Crystal record: AgCd2AlTe4 (I-42m)

The starting structure is a calculated one, made by putting other elements into a structure from the Materials Project or the Crystallography Open Database and relaxing it with the learned potential PET-OMat.

Structure relaxed by PBEsol in the program VASP. Relaxed separately: the hybrid HSE06 (VASP) and the machine-learned potential MACE-MPA-0+D3(BJ).

Computing times, on virtual CPUs of a shared Intel Xeon server
Method | k-points | One run
PBEsol (VASP) | 6×6×6 | not given
r2SCAN (GPAW) | 6×6×6 | 6.8 min on 8 CPUs
PBE0 (VASP) | 3×3×3 | not given
HSE06 (VASP) | 3×3×3 | not given
MACE-MPA-0+D3(BJ) | n/a | under 1 s on 1 CPU
One run is the wall time to compute the 8-atom cell from scratch, at fixed geometry with those k-points, plus any analysis of its bands, orbitals and charges, which differs between methods. Semilocal runs correct the energies, forces and stresses of PBE0 (VASP) and HSE06 (VASP) for a coarse k-mesh, and a single run's time leaves them out.

Spin-orbit coupling is left out of the properties listed below, though the crystal holds Te. The HSE06 k-mesh is coarse, which can put its gap about 0.05 eV off.

data_AgCd2AlTe4
_symmetry_space_group_name_H-M 'I-42m'
_symmetry_Int_Tables_number 121
_cell_length_a 6.389
_cell_length_b 6.389
_cell_length_c 12.56
_cell_angle_alpha 90
_cell_angle_beta 90
_cell_angle_gamma 90
loop_
_atom_site_label
_atom_site_fract_x
_atom_site_fract_y
_atom_site_fract_z
Al1 0 0 0.5
Ag1 0 0 0
Cd1 0 0.5 0.25
Te1 0.2582 0.2582 0.1174

Band gap (eV): PBEsol gives 0.86, HSE06 gives 1.76
Formation energy (eV/atom): PBEsol gives −0.336, HSE06 gives −0.543, MACE-MPA-0+D3(BJ) gives −0.311
Volume per atom (Å³): PBEsol gives 32.04, HSE06 gives 33.07, MACE-MPA-0+D3(BJ) gives 32.60
Bulk modulus (GPa): PBEsol gives 45, MACE-MPA-0+D3(BJ) gives 42
Harmonic-mean electron mass (m_e): PBEsol gives 0.079, HSE06 gives 0.120

In PBEsol the gap is direct; the valence edge is mainly Te p and Ag d; the conduction edge is mainly Te s and Cd s. PBE0 typically makes a semiconductor's gap 0.5 eV too wide. The hybrid PBE0 in the program VASP disagrees on the band gap, giving 2.36 eV. r2SCAN-L in the program VASP has no result, as it failed a test of convergence.

At 0 K, PBEsol finds no imaginary vibration at the zone centre.